Relaxed structures: Mg2ZnO3

One point defect at a time was put into Mg2ZnO3: O vacancy (next to 6 Mg); Mg vacancy; Mg-on-Zn antisite. The perfect cell has 24 atoms. Its lattice was held, and the atoms relaxed.

A neutral Mg-on-Zn antisite in Mg2ZnO3 (P-3m1), 24-atom cell, relaxed in PBE (GPAW):
{"group": "P-3m1", "cell": {"a": 6.058, "c": 7.393}, "sites": [["Mg", "1a", 0, 0, 0], ["Mg", "2d", "1/3", "2/3", 0.3312], ["Mg", "6i", 0.167, 0.3339, 0.6651], ["O", "1b", 0, 0, 0.5], ["O", "2d", "1/3", "2/3", 0.8274], ["O", "3f", 0, 0.5, 0.5], ["O", "6i", 0.1648, 0.3296, 0.1705], ["Zn", "3e", 0, 0.5, 0]]}
